Relaxed structures: Sn3As2

Hydrostatic pressure was applied to Sn3As2. The atoms and the lattice relaxed at each pressure.

Sn3As2 (Pn-3m), at 0.5 GPa, relaxed in PBEsol (GPAW):
{"group": "Pn-3m", "origin": 2, "cell": {"a": 6.664}, "sites": [["As", "4b", 0, 0, 0], ["Sn", "6d", 0.25, 0.25, 0.75]]}

Sn3As2 (Pn-3m), at 1 GPa, relaxed in PBEsol (GPAW):
{"group": "Pn-3m", "origin": 2, "cell": {"a": 6.642}, "sites": [["As", "4b", 0, 0, 0], ["Sn", "6d", 0.25, 0.25, 0.75]]}

Sn3As2 (Pn-3m), at 1.5 GPa, relaxed in PBEsol (GPAW):
{"group": "Pn-3m", "origin": 2, "cell": {"a": 6.621}, "sites": [["As", "4b", 0, 0, 0], ["Sn", "6d", 0.25, 0.25, 0.75]]}
